Relaxed structures from a DFT study of Na on B's site in BN (F-43m)

They can include metastable forms and reference structures, such as a clean host or a free molecule. Learned potentials proposed many of the starting structures, and made any amorphous part.

A periodic cell (B139N140Na, charge -2), relaxed in r2SCAN:
280
Lattice="0 -10.829 -7.2194 10.829 7.2194 0 7.2194 0 10.829" pbc="T T T"
N 2.758 -8.075 -6.31
N 1.092 -9.737 -6.127
N 9.737 -4.701 -6.129
B 3.62 -9.015 -5.401
B 1.819 -7.209 -5.406
B 5.416 -7.221 -5.408
B 7.211 -5.426 -5.402
B 9.008 -3.659 -5.399
B 10.879 -1.787 -5.399
N 2.754 -9.92 -4.462
N 0.909 -8.071 -4.465
N 4.522 -8.118 -4.5
N 2.719 -6.307 -4.508
N 6.31 -6.324 -4.501
N 4.52 -4.512 -4.515
N 8.076 -4.519 -4.464
N 6.321 -2.707 -4.516
N 9.931 -2.711 -4.51
B 1.814 -9.01 -3.599
B 3.614 -7.215 -3.605
B 7.216 -7.225 -3.6
B 1.811 -5.413 -3.611
B 5.415 -5.415 -3.606
B 9.012 -5.427 -3.596
B 3.619 -3.613 -3.616
B 7.208 -3.616 -3.598
B 10.826 -3.609 -3.62
B 9.032 -1.812 -3.62
B 10.836 0.018 -3.597
N 2.712 -8.11 -2.697
N 6.318 -8.124 -2.699
N 4.514 -6.315 -2.705
N 8.115 -6.327 -2.692
N 2.719 -4.519 -2.715
N 6.308 -4.511 -2.697
N 9.922 -4.516 -2.701
N 4.527 -2.714 -2.717
N 8.12 -2.706 -2.704
N 11.729 -2.702 -2.707
N 6.321 -0.904 -2.711
N 9.925 -0.897 -2.704
N 8.122 0.9 -2.709
N 11.732 0.92 -2.695
B 3.608 -9.018 -1.803
B 5.414 -7.216 -1.804
B 3.614 -5.414 -1.806
B 7.216 -5.413 -1.804
B 10.825 -5.416 -1.804
B 1.817 -3.618 -1.816
B 5.416 -3.613 -1.803
B 9.024 -3.611 -1.807
B 12.626 -3.606 -1.813
B 3.623 -1.817 -1.817
B 7.222 -1.806 -1.807
B 10.827 -1.801 -1.81
B 5.415 -0.004 -1.806
B 9.024 0 -1.806
B 12.633 0.011 -1.802
B 7.221 1.804 -1.805
B 10.83 1.816 -1.8
N 1.09 -1.092 -1.091
N 4.505 -8.111 -0.909
N 8.122 -8.125 -0.899
N 2.704 -6.309 -0.902
N 6.318 -6.306 -0.911
N 9.925 -6.321 -0.898
N 4.523 -4.521 -0.901
N 8.121 -4.511 -0.9
N 11.728 -4.512 -0.902
N 2.755 -2.753 -0.91
N 6.319 -2.708 -0.901
N 9.925 -2.705 -0.902
N 13.521 -2.703 -0.916
N 4.518 -0.907 -0.906
N 8.121 -0.902 -0.901
N 11.726 -0.896 -0.904
N 6.317 0.899 -0.902
N 9.923 0.905 -0.901
N 8.118 2.702 -0.902
N 11.732 2.71 -0.902
N 9.93 4.51 -0.897
B 5.404 -9.012 -0.008
B 3.604 -7.21 -0.003
B 7.213 -7.208 -0.011
B 5.416 -5.414 -0.003
B 9.024 -5.417 0.002
B 12.633 -5.414 0.002
B 3.622 -3.621 -0.006
B 7.22 -3.61 0
B 10.828 -3.609 -0.002
B 14.423 -3.601 -0.015
B 1.82 -1.821 -0.049
B 5.412 -1.806 -0.001
B 9.024 -1.804 -0.001
B 12.627 -1.799 -0.008
Na 0.002 0.001 0.002
B 3.599 -0.003 0.001
B 7.217 -0.001 0.001
B 10.825 0.005 -0.002
B 5.407 1.797 0.004
B 9.021 1.808 0.002
B 12.63 1.814 -0.001
B 7.204 3.593 0.008
B 10.826 3.623 0.002
B 9.007 5.398 0.05
N 6.309 -8.074 0.857
N 4.502 -6.302 0.896
N 8.123 -6.313 0.901
N 11.729 -6.319 0.902
N 2.704 -4.508 0.902
N 6.318 -4.51 0.902
N 9.927 -4.51 0.902
N 13.531 -4.511 0.899
N 4.516 -2.709 0.904
N 8.123 -2.706 0.903
N 11.729 -2.704 0.899
N 15.292 -2.699 0.854
N 2.709 -0.898 0.899
N 6.317 -0.904 0.905
N 9.924 -0.901 0.903
N 13.521 -0.89 0.893
N 4.513 0.9 0.908
N 8.118 0.9 0.906
N 11.724 0.908 0.901
N 6.304 2.691 0.907
N 9.919 2.704 0.908
N 8.073 4.463 0.911
N 11.723 4.512 0.899
B 7.17 -9.009 1.789
B 5.402 -7.206 1.793
B 9.018 -7.23 1.813
B 7.219 -5.417 1.804
B 10.83 -5.416 1.805
B 5.412 -3.608 1.804
B 9.025 -3.611 1.804
B 12.637 -3.607 1.802
B 16.227 -3.56 1.788
B 3.599 -1.797 1.798
B 7.218 -1.805 1.806
B 10.83 -1.803 1.803
B 14.427 -1.791 1.79
B 1.821 0.05 1.823
B 5.41 -0.002 1.809
B 9.022 0 1.807
B 12.626 0.01 1.8
B 7.212 1.798 1.811
B 10.822 1.81 1.806
B 14.429 1.814 1.802
B 9.01 3.597 1.819
B 12.621 3.623 1.798
B 10.777 5.399 1.823
N 6.129 -9.739 2.518
N 8.118 -8.12 2.711
N 6.314 -6.311 2.702
N 9.932 -6.314 2.705
N 4.508 -4.508 2.706
N 8.124 -4.512 2.706
N 11.734 -4.511 2.704
N 15.339 -4.507 2.71
N 6.319 -2.708 2.708
N 9.928 -2.707 2.705
N 13.533 -2.702 2.7
N 4.515 -0.904 2.712
N 8.122 -0.905 2.709
N 11.729 -0.899 2.704
N 15.293 -0.852 2.697
N 6.315 0.897 2.714
N 9.923 0.9 2.71
N 13.52 0.919 2.705
N 8.112 2.692 2.72
N 11.723 2.708 2.711
N 13.531 4.516 2.706
N 11.724 6.322 2.712
N 9.916 4.464 2.758
B 7.22 -7.23 3.607
B 10.847 -7.206 3.617
B 5.413 -5.414 3.606
B 9.028 -5.42 3.608
B 12.645 -5.41 3.611
B 7.22 -3.612 3.609
B 10.835 -3.611 3.606
B 14.452 -3.608 3.607
B 5.413 -1.805 3.61
B 9.026 -1.807 3.61
B 12.64 -1.804 3.603
B 16.228 -1.787 3.558
B 3.623 0.007 3.627
B 7.218 -0.004 3.615
B 10.829 0 3.61
B 14.425 0.018 3.598
B 5.417 1.804 3.621
B 9.02 1.797 3.619
B 12.625 1.813 3.606
B 10.818 3.596 3.628
B 14.432 3.615 3.606
B 12.623 5.423 3.603
B 9.043 -9.008 3.66
N 8.127 -6.317 4.509
N 11.748 -6.305 4.513
N 6.317 -4.512 4.509
N 9.934 -4.514 4.506
N 13.539 -4.512 4.513
N 4.51 -2.707 4.51
N 8.125 -2.711 4.509
N 11.737 -2.709 4.505
N 15.341 -2.711 4.504
N 6.318 -0.906 4.515
N 9.93 -0.906 4.51
N 13.538 -0.899 4.504
N 17.151 -0.898 4.505
N 4.524 0.903 4.529
N 8.12 0.895 4.518
N 11.731 0.902 4.512
N 15.339 0.909 4.51
N 9.924 2.69 4.528
N 13.533 2.71 4.513
N 11.729 4.51 4.519
N 13.536 6.317 4.517
B 7.223 -5.422 5.407
B 10.84 -5.412 5.414
B 5.415 -3.608 5.413
B 9.031 -3.618 5.408
B 12.644 -3.61 5.411
B 7.222 -1.808 5.417
B 10.839 -1.81 5.407
B 14.452 -1.812 5.401
B 5.419 0.001 5.425
B 9.025 -0.007 5.42
B 12.642 -0.003 5.406
B 16.252 -0.007 5.404
B 7.219 1.801 5.424
B 10.826 1.796 5.423
B 14.441 1.807 5.413
B 9.021 3.6 5.424
B 12.632 3.612 5.417
B 14.438 5.416 5.416
N 8.126 -4.526 6.301
N 6.318 -2.711 6.312
N 9.939 -2.717 6.301
N 8.127 -0.91 6.314
N 11.748 -0.905 6.3
N 15.345 -0.904 6.312
N 6.317 0.903 6.32
N 9.93 0.894 6.318
N 13.539 0.903 6.314
N 17.146 0.907 6.317
N 11.732 2.704 6.32
N 15.341 2.71 6.317
N 13.536 4.512 6.32
N 15.338 6.316 6.315
B 7.228 -3.625 7.203
B 9.039 -1.819 7.207
B 12.644 -1.808 7.21
B 7.222 -0.003 7.233
B 10.847 -0.011 7.206
B 14.444 -0.003 7.213
B 9.017 1.792 7.233
B 12.636 1.803 7.222
B 16.245 1.805 7.218
B 10.826 3.603 7.224
B 14.443 3.614 7.223
B 16.251 5.422 7.228
N 8.13 -2.756 8.072
N 6.322 -0.899 8.119
N 9.977 -0.913 8.074
N 8.118 0.894 8.122
N 11.738 0.9 8.12
N 9.925 2.702 8.126
N 13.539 2.707 8.122
N 17.145 2.705 8.119
N 15.344 4.514 8.125
B 7.269 -1.822 9.007
B 9.042 -0.052 9.008
B 10.822 1.794 9.033
B 12.635 3.608 9.026
B 16.251 3.618 9.032
B 14.448 5.422 9.032
N 9.931 0.895 9.932
N 11.736 2.707 9.926
N 13.535 4.509 9.926

A periodic cell (B139N140Na, atomic moments summing to 1.5 μB), relaxed in r2SCAN:
280
Lattice="0 -10.829 -7.2194 10.829 7.2194 0 7.2194 0 10.829" pbc="T T T"
Na 10.831 -3.619 -7.137
N 2.748 -8.083 -6.308
N 1.116 -9.711 -6.109
N 9.709 -4.73 -6.106
B 3.63 -9.015 -5.404
B 1.817 -7.198 -5.408
B 5.415 -7.221 -5.412
B 7.2 -5.426 -5.405
B 8.982 -3.62 -5.383
B 10.841 -1.761 -5.384
N 2.745 -9.916 -4.473
N 0.912 -8.081 -4.476
N 4.521 -8.118 -4.504
N 2.716 -6.308 -4.51
N 6.311 -6.323 -4.505
N 4.517 -4.511 -4.515
N 8.085 -4.523 -4.475
N 6.319 -2.706 -4.515
N 9.929 -2.71 -4.517
B 1.813 -9.012 -3.592
B 3.613 -7.215 -3.606
B 7.217 -7.226 -3.602
B 1.808 -5.411 -3.611
B 5.412 -5.414 -3.607
B 9.013 -5.426 -3.589
B 3.615 -3.611 -3.615
B 7.203 -3.606 -3.595
B 10.827 -3.609 -3.61
B 9.021 -1.801 -3.611
B 10.825 0.021 -3.595
N 2.71 -8.113 -2.7
N 6.318 -8.124 -2.703
N 4.513 -6.316 -2.708
N 8.117 -6.324 -2.697
N 2.715 -4.518 -2.713
N 6.312 -4.511 -2.702
N 9.924 -4.514 -2.706
N 4.524 -2.712 -2.714
N 8.12 -2.705 -2.707
N 11.729 -2.704 -2.71
N 6.319 -0.903 -2.71
N 9.924 -0.898 -2.707
N 8.121 0.901 -2.71
N 11.731 0.914 -2.7
B 3.609 -9.021 -1.803
B 5.414 -7.216 -1.806
B 3.612 -5.415 -1.806
B 7.217 -5.412 -1.802
B 10.829 -5.417 -1.803
B 1.815 -3.622 -1.815
B 5.416 -3.611 -1.803
B 9.023 -3.608 -1.804
B 12.629 -3.609 -1.808
B 3.624 -1.814 -1.816
B 7.219 -1.803 -1.804
B 10.826 -1.801 -1.806
B 5.416 -0.001 -1.807
B 9.021 0.001 -1.804
B 12.632 0.008 -1.801
B 7.219 1.803 -1.807
B 10.826 1.811 -1.801
N 1.079 -1.081 -1.074
N 4.507 -8.114 -0.91
N 8.123 -8.124 -0.901
N 2.705 -6.311 -0.902
N 6.318 -6.309 -0.911
N 9.927 -6.319 -0.902
N 4.521 -4.52 -0.904
N 8.123 -4.511 -0.903
N 11.729 -4.512 -0.904
N 2.748 -2.747 -0.909
N 6.318 -2.707 -0.902
N 9.926 -2.706 -0.904
N 13.524 -2.705 -0.914
N 4.515 -0.905 -0.904
N 8.12 -0.902 -0.902
N 11.727 -0.898 -0.905
N 6.317 0.9 -0.903
N 9.923 0.904 -0.902
N 8.118 2.703 -0.904
N 11.731 2.71 -0.902
N 9.927 4.51 -0.899
B 5.406 -9.014 -0.011
B 3.605 -7.213 -0.002
B 7.217 -7.208 -0.011
B 5.418 -5.414 -0.003
B 9.025 -5.414 0.001
B 12.633 -5.415 -0.001
B 3.624 -3.623 -0.002
B 7.22 -3.609 0
B 10.829 -3.608 -0.001
B 14.425 -3.605 -0.015
B 1.831 -1.831 -0.038
B 5.415 -1.806 0
B 9.024 -1.804 0
B 12.628 -1.801 -0.006
B 3.61 -0.001 -0.002
B 7.218 -0.001 0
B 10.825 0.003 -0.001
B 5.411 1.799 -0.001
B 9.02 1.803 0
B 12.631 1.809 0
B 7.201 3.591 -0.004
B 10.825 3.61 0
B 8.985 5.376 0.005
N 6.311 -8.083 0.865
N 4.505 -6.306 0.897
N 8.124 -6.314 0.9
N 11.731 -6.318 0.9
N 2.705 -4.51 0.902
N 6.319 -4.511 0.902
N 9.928 -4.51 0.9
N 13.533 -4.512 0.898
N 4.515 -2.709 0.904
N 8.122 -2.707 0.902
N 11.73 -2.705 0.899
N 15.302 -2.7 0.864
N 2.708 -0.899 0.9
N 6.317 -0.904 0.904
N 9.926 -0.902 0.901
N 13.524 -0.894 0.895
N 4.513 0.901 0.906
N 8.119 0.9 0.904
N 11.726 0.906 0.901
N 6.308 2.697 0.904
N 9.92 2.704 0.906
N 8.082 4.471 0.913
N 11.725 4.511 0.9
B 7.184 -9.008 1.784
B 5.405 -7.205 1.793
B 9.024 -7.221 1.803
B 7.221 -5.414 1.803
B 10.83 -5.413 1.801
B 5.416 -3.609 1.806
B 9.026 -3.609 1.804
B 12.635 -3.608 1.801
B 16.228 -3.573 1.784
B 3.61 -1.806 1.804
B 7.22 -1.806 1.806
B 10.829 -1.804 1.803
B 14.425 -1.793 1.792
B 1.846 0.013 1.839
B 5.415 -0.003 1.807
B 9.024 -0.002 1.805
B 12.627 0.006 1.802
B 7.214 1.796 1.808
B 10.825 1.804 1.807
B 14.433 1.811 1.804
B 9.01 3.586 1.816
B 12.632 3.611 1.803
B 10.814 5.37 1.84
N 6.147 -9.755 2.54
N 8.121 -8.12 2.709
N 6.316 -6.314 2.704
N 9.931 -6.314 2.704
N 4.511 -4.51 2.706
N 8.124 -4.512 2.705
N 11.734 -4.511 2.703
N 15.34 -4.51 2.71
N 6.319 -2.709 2.707
N 9.928 -2.707 2.705
N 13.535 -2.705 2.702
N 4.515 -0.905 2.71
N 8.122 -0.904 2.707
N 11.73 -0.901 2.705
N 15.3 -0.859 2.699
N 6.316 0.898 2.711
N 9.925 0.9 2.709
N 13.523 0.915 2.705
N 8.114 2.694 2.715
N 11.728 2.708 2.71
N 9.914 4.472 2.747
N 13.534 4.513 2.706
N 11.726 6.321 2.704
B 9.061 -8.987 3.614
B 7.221 -7.218 3.606
B 10.848 -7.203 3.605
B 5.414 -5.413 3.608
B 9.028 -5.414 3.605
B 12.639 -5.411 3.606
B 7.221 -3.611 3.609
B 10.832 -3.61 3.605
B 14.44 -3.609 3.606
B 5.417 -1.808 3.611
B 9.026 -1.806 3.609
B 12.636 -1.803 3.605
B 16.22 -1.779 3.564
B 3.628 -0.003 3.628
B 7.22 -0.005 3.613
B 10.829 -0.001 3.609
B 14.424 0.018 3.602
B 5.42 1.803 3.617
B 9.023 1.796 3.617
B 12.629 1.809 3.609
B 10.829 3.591 3.628
B 14.438 3.61 3.609
B 12.635 5.412 3.611
N 8.126 -6.316 4.51
N 11.743 -6.309 4.512
N 6.317 -4.512 4.51
N 9.931 -4.513 4.507
N 13.538 -4.513 4.513
N 4.511 -2.708 4.511
N 8.124 -2.71 4.51
N 11.736 -2.708 4.506
N 15.341 -2.71 4.506
N 6.318 -0.905 4.513
N 9.929 -0.905 4.51
N 13.537 -0.899 4.507
N 17.15 -0.899 4.507
N 4.521 0.903 4.522
N 8.122 0.897 4.515
N 11.731 0.902 4.511
N 15.339 0.908 4.511
N 9.926 2.696 4.522
N 13.535 2.71 4.512
N 11.731 4.51 4.515
N 13.536 6.316 4.513
B 7.22 -5.416 5.409
B 10.836 -5.409 5.412
B 5.415 -3.609 5.413
B 9.028 -3.614 5.407
B 12.636 -3.608 5.411
B 7.222 -1.807 5.415
B 10.835 -1.807 5.407
B 14.441 -1.803 5.408
B 5.42 -0.002 5.422
B 9.026 -0.005 5.417
B 12.639 0 5.409
B 16.243 0.002 5.409
B 7.221 1.801 5.42
B 10.829 1.798 5.42
B 14.439 1.807 5.413
B 9.024 3.602 5.422
B 12.635 3.609 5.417
B 14.44 5.413 5.416
N 8.124 -4.522 6.305
N 6.317 -2.709 6.313
N 9.935 -2.714 6.305
N 8.126 -0.908 6.315
N 11.743 -0.904 6.304
N 15.343 -0.902 6.313
N 6.317 0.903 6.319
N 9.929 0.898 6.317
N 13.538 0.904 6.315
N 17.144 0.906 6.317
N 11.732 2.706 6.318
N 15.34 2.709 6.316
N 13.537 4.512 6.318
N 15.339 6.316 6.315
B 7.222 -3.623 7.203
B 9.036 -1.816 7.205
B 12.639 -1.804 7.212
B 7.221 -0.002 7.224
B 10.845 -0.005 7.205
B 14.438 0.001 7.216
B 9.021 1.797 7.225
B 12.636 1.804 7.219
B 16.241 1.807 7.218
B 10.829 3.607 7.22
B 14.441 3.611 7.22
B 16.248 5.418 7.222
N 8.129 -2.747 8.084
N 6.322 -0.899 8.122
N 9.967 -0.911 8.084
N 8.118 0.896 8.123
N 11.736 0.902 8.12
N 9.926 2.704 8.123
N 13.538 2.707 8.12
N 17.144 2.706 8.119
N 15.343 4.514 8.122
B 7.251 -1.824 9
B 9.043 -0.033 9.002
B 10.829 1.802 9.023
B 12.635 3.609 9.02
B 16.244 3.61 9.023
B 14.44 5.417 9.022
N 9.928 0.9 9.93
N 11.735 2.708 9.924
N 13.535 4.51 9.924

A periodic cell (B139N140Na, charge -1, atomic moments summing to 0.8 μB), relaxed in r2SCAN:
280
Lattice="0 -10.829 -7.2194 10.829 7.2194 0 7.2194 0 10.829" pbc="T T T"
Na 10.836 -3.604 -7.198
N 2.754 -8.078 -6.309
N 1.102 -9.726 -6.121
N 9.732 -4.706 -6.127
B 3.625 -9.015 -5.402
B 1.818 -7.204 -5.406
B 5.416 -7.221 -5.41
B 7.207 -5.426 -5.403
B 8.999 -3.646 -5.394
B 10.861 -1.775 -5.391
N 2.749 -9.919 -4.468
N 0.91 -8.076 -4.47
N 4.521 -8.118 -4.502
N 2.717 -6.308 -4.509
N 6.31 -6.324 -4.503
N 4.518 -4.511 -4.514
N 8.079 -4.519 -4.469
N 6.32 -2.707 -4.515
N 9.93 -2.71 -4.514
B 1.813 -9.011 -3.596
B 3.613 -7.215 -3.606
B 7.217 -7.225 -3.601
B 1.809 -5.413 -3.611
B 5.414 -5.415 -3.606
B 9.013 -5.426 -3.595
B 3.618 -3.612 -3.615
B 7.206 -3.612 -3.597
B 10.826 -3.609 -3.617
B 9.027 -1.807 -3.616
B 10.831 0.019 -3.595
N 2.71 -8.112 -2.699
N 6.318 -8.124 -2.701
N 4.513 -6.316 -2.706
N 8.117 -6.325 -2.695
N 2.717 -4.519 -2.714
N 6.309 -4.511 -2.699
N 9.923 -4.514 -2.704
N 4.525 -2.713 -2.715
N 8.12 -2.705 -2.705
N 11.729 -2.703 -2.708
N 6.319 -0.904 -2.71
N 9.924 -0.898 -2.705
N 8.121 0.901 -2.71
N 11.731 0.917 -2.697
B 3.608 -9.019 -1.803
B 5.414 -7.216 -1.805
B 3.613 -5.415 -1.805
B 7.217 -5.413 -1.803
B 10.827 -5.416 -1.804
B 1.816 -3.621 -1.815
B 5.416 -3.613 -1.803
B 9.023 -3.609 -1.806
B 12.628 -3.608 -1.811
B 3.625 -1.816 -1.816
B 7.22 -1.804 -1.806
B 10.826 -1.801 -1.808
B 5.415 -0.002 -1.806
B 9.022 0.001 -1.805
B 12.632 0.009 -1.801
B 7.22 1.803 -1.806
B 10.828 1.813 -1.8
N 1.088 -1.09 -1.086
N 4.505 -8.112 -0.909
N 8.123 -8.125 -0.9
N 2.705 -6.31 -0.902
N 6.318 -6.308 -0.911
N 9.926 -6.319 -0.9
N 4.521 -4.52 -0.902
N 8.122 -4.511 -0.901
N 11.729 -4.512 -0.903
N 2.751 -2.75 -0.909
N 6.318 -2.707 -0.901
N 9.925 -2.705 -0.903
N 13.523 -2.704 -0.914
N 4.516 -0.906 -0.904
N 8.12 -0.902 -0.9
N 11.726 -0.897 -0.905
N 6.317 0.9 -0.902
N 9.923 0.904 -0.901
N 8.118 2.703 -0.903
N 11.731 2.71 -0.901
N 9.928 4.51 -0.898
B 5.404 -9.013 -0.011
B 3.604 -7.212 -0.003
B 7.217 -7.207 -0.012
B 5.417 -5.413 -0.003
B 9.025 -5.415 0.001
B 12.633 -5.414 0
B 3.623 -3.623 -0.003
B 7.22 -3.61 0
B 10.829 -3.608 -0.002
B 14.423 -3.605 -0.015
B 1.826 -1.827 -0.04
B 5.414 -1.806 0.001
B 9.024 -1.804 0
B 12.627 -1.8 -0.007
B 3.604 -0.002 0
B 7.217 -0.001 0.001
B 10.825 0.004 -0.001
B 5.409 1.798 0.002
B 9.02 1.806 0.002
B 12.63 1.811 0
B 7.203 3.592 0.004
B 10.825 3.616 0.002
B 8.998 5.389 0.035
N 6.31 -8.078 0.861
N 4.504 -6.304 0.896
N 8.124 -6.313 0.901
N 11.73 -6.318 0.901
N 2.704 -4.51 0.903
N 6.318 -4.511 0.903
N 9.927 -4.51 0.9
N 13.532 -4.512 0.899
N 4.515 -2.709 0.904
N 8.122 -2.707 0.903
N 11.73 -2.704 0.899
N 15.297 -2.699 0.86
N 2.708 -0.899 0.9
N 6.317 -0.904 0.905
N 9.925 -0.901 0.902
N 13.523 -0.892 0.894
N 4.512 0.9 0.907
N 8.118 0.9 0.905
N 11.725 0.907 0.902
N 6.305 2.693 0.905
N 9.919 2.704 0.907
N 8.076 4.466 0.911
N 11.724 4.512 0.9
B 7.181 -9.005 1.784
B 5.404 -7.204 1.793
B 9.021 -7.225 1.808
B 7.22 -5.415 1.804
B 10.83 -5.414 1.803
B 5.414 -3.609 1.805
B 9.026 -3.61 1.804
B 12.636 -3.608 1.802
B 16.224 -3.571 1.785
B 3.604 -1.802 1.802
B 7.22 -1.806 1.806
B 10.829 -1.804 1.803
B 14.425 -1.792 1.792
B 1.831 0.032 1.83
B 5.412 -0.003 1.808
B 9.023 -0.001 1.806
B 12.627 0.008 1.802
B 7.213 1.797 1.81
B 10.824 1.808 1.807
B 14.431 1.812 1.803
B 9.01 3.594 1.818
B 12.625 3.617 1.801
B 10.789 5.389 1.828
N 6.133 -9.741 2.523
N 8.12 -8.12 2.71
N 6.315 -6.312 2.704
N 9.932 -6.314 2.705
N 4.509 -4.51 2.706
N 8.124 -4.512 2.706
N 11.734 -4.511 2.704
N 15.34 -4.509 2.711
N 6.319 -2.709 2.708
N 9.928 -2.707 2.706
N 13.534 -2.703 2.701
N 4.514 -0.905 2.711
N 8.122 -0.904 2.708
N 11.73 -0.9 2.705
N 15.298 -0.856 2.698
N 6.316 0.897 2.713
N 9.924 0.9 2.71
N 13.522 0.917 2.705
N 8.113 2.693 2.717
N 11.726 2.708 2.71
N 13.532 4.515 2.706
N 11.725 6.321 2.707
N 9.917 4.468 2.753
B 9.053 -8.997 3.64
B 7.221 -7.224 3.607
B 10.848 -7.204 3.611
B 5.414 -5.413 3.607
B 9.028 -5.417 3.607
B 12.642 -5.41 3.609
B 7.221 -3.612 3.609
B 10.834 -3.611 3.606
B 14.446 -3.608 3.607
B 5.415 -1.807 3.61
B 9.026 -1.807 3.61
B 12.638 -1.804 3.604
B 16.222 -1.781 3.566
B 3.625 0.002 3.627
B 7.219 -0.005 3.615
B 10.829 -0.001 3.61
B 14.424 0.018 3.602
B 5.418 1.803 3.619
B 9.021 1.797 3.618
B 12.627 1.811 3.608
B 10.822 3.594 3.627
B 14.435 3.612 3.608
B 12.628 5.419 3.606
N 8.127 -6.316 4.51
N 11.746 -6.307 4.512
N 6.317 -4.512 4.51
N 9.933 -4.514 4.507
N 13.539 -4.512 4.513
N 4.51 -2.708 4.511
N 8.125 -2.711 4.51
N 11.736 -2.708 4.506
N 15.341 -2.711 4.505
N 6.318 -0.906 4.514
N 9.929 -0.905 4.511
N 13.537 -0.9 4.506
N 17.151 -0.898 4.507
N 4.522 0.903 4.526
N 8.121 0.896 4.516
N 11.731 0.902 4.512
N 15.339 0.908 4.51
N 9.925 2.693 4.526
N 13.534 2.71 4.512
N 11.73 4.51 4.517
N 13.536 6.316 4.515
B 7.222 -5.42 5.409
B 10.838 -5.411 5.413
B 5.415 -3.609 5.414
B 9.029 -3.616 5.408
B 12.64 -3.609 5.411
B 7.222 -1.808 5.416
B 10.837 -1.808 5.407
B 14.447 -1.808 5.405
B 5.419 -0.001 5.423
B 9.025 -0.006 5.418
B 12.64 -0.002 5.408
B 16.248 -0.002 5.408
B 7.22 1.801 5.421
B 10.828 1.797 5.422
B 14.44 1.807 5.413
B 9.023 3.601 5.423
B 12.633 3.611 5.416
B 14.438 5.414 5.416
N 8.125 -4.523 6.304
N 6.317 -2.71 6.313
N 9.937 -2.716 6.303
N 8.126 -0.909 6.315
N 11.745 -0.904 6.303
N 15.344 -0.903 6.313
N 6.317 0.903 6.32
N 9.929 0.896 6.318
N 13.539 0.903 6.315
N 17.145 0.906 6.317
N 11.732 2.705 6.319
N 15.34 2.71 6.317
N 13.536 4.512 6.319
N 15.339 6.316 6.315
B 7.224 -3.625 7.204
B 9.037 -1.818 7.205
B 12.641 -1.807 7.211
B 7.221 -0.003 7.228
B 10.846 -0.008 7.205
B 14.441 -0.002 7.215
B 9.02 1.795 7.228
B 12.636 1.804 7.22
B 16.243 1.807 7.218
B 10.827 3.605 7.222
B 14.442 3.613 7.222
B 16.249 5.419 7.225
N 8.13 -2.751 8.079
N 6.322 -0.899 8.121
N 9.972 -0.912 8.08
N 8.119 0.895 8.123
N 11.737 0.901 8.12
N 9.926 2.703 8.125
N 13.538 2.707 8.121
N 17.144 2.706 8.12
N 15.343 4.515 8.124
B 7.257 -1.826 9.004
B 9.045 -0.041 9.004
B 10.826 1.799 9.028
B 12.635 3.609 9.023
B 16.247 3.615 9.029
B 14.444 5.42 9.028
N 9.93 0.898 9.931
N 11.735 2.708 9.925
N 13.534 4.51 9.925
